Relaxed structures: CaPbNb2O6

In CaPbNb2O6, every Nb atom was replaced by Ti or Zr. Each began in the structure of CaPbNb2O6, and the atoms and the lattice relaxed within its symmetry.

CaPbTi2O6 (P4/mmm), held on the lattice of CaPbNb2O6, relaxed in PBEsol (Quantum ESPRESSO):
{"group": "P4/mmm", "cell": {"a": 4.002, "c": 8.038}, "sites": [["Ca", "1b", 0, 0, 0.5], ["O", "1c", 0.5, 0.5, 0], ["O", "1d", 0.5, 0.5, 0.5], ["O", "4i", 0, 0.5, 0.2612], ["Pb", "1a", 0, 0, 0], ["Ti", "2h", 0.5, 0.5, 0.2565]]}
